Monoclinic CdHg3Pb2Si2P8 from first principles

This crystal was modelled from Hg2SnSiP4 (I-4) by rearranging the Sn and Hg atoms into a pattern of space group Ama2, then replacing 25% of the Hg by Cd in an ordered pattern, then replacing Sn by Pb.

r2SCAN: meta-GGA DFT (VASP), gave the structure
PET-OMAD-S: machine-learned potential, relaxed for itself

Computing times, on virtual CPUs of a shared Intel Xeon server
Method | k-points | One run
r2SCAN (VASP) | 5×5×4 | not given
r2SCAN (GPAW) | 5×5×4 | 25 min on 8 CPUs
rSCAN (VASP) | 5×5×4 | not given
TM (VASP) | 5×5×4 | not given
HSEsol (VASP) | 3×3×2 | not given
HSE06 (VASP) | 3×3×2 | not given
PET-OMAD-S | n/a | under 1 s on 1 CPU
One run is the wall time to compute the 16-atom cell from scratch, at fixed geometry with those k-points, plus any analysis of its bands, orbitals and charges, which differs between methods.

The formation energy's elemental references include orthorhombic P.

data_CdHg3Pb2Si2P8
_symmetry_space_group_name_H-M 'C2'
_symmetry_Int_Tables_number 5
_cell_length_a 8.229
_cell_length_b 11.394
_cell_length_c 8.217
_cell_angle_alpha 90
_cell_angle_beta 90
_cell_angle_gamma 90
loop_
_atom_site_label
_atom_site_fract_x
_atom_site_fract_y
_atom_site_fract_z
Si1 0.2414 0.2486 0.2486
P1 0.265 0.3628 0.0234
P2 0.2625 0.3621 0.4742
P3 0.0285 0.1318 0.2511
P4 0.4814 0.1421 0.2495
Pb1 0 0.4914 0
Cd1 0 0.0059 0.5
Hg1 0 0.0106 0
Pb2 0 0.4925 0.5
Hg2 0.229 0.2524 0.7498

Cd has 4 P at 2.51 to 2.56 Å; Si has 4 P at 2.20 to 2.32 Å; Hg has 4 P at 2.49 to 2.69 Å.

Method | Formation energy (eV/atom) | Volume per atom (Å³) | Bulk modulus (GPa)
r2SCAN | 0.023 | 24.08 | n/a
PET-OMAD-S | 0.066 | 23.57 | 65

It has no band gap in r2SCAN.

At 0 K, PET-OMAD-S finds no imaginary vibration in a supercell of 64 atoms. In r2SCAN it is unstable against its elements.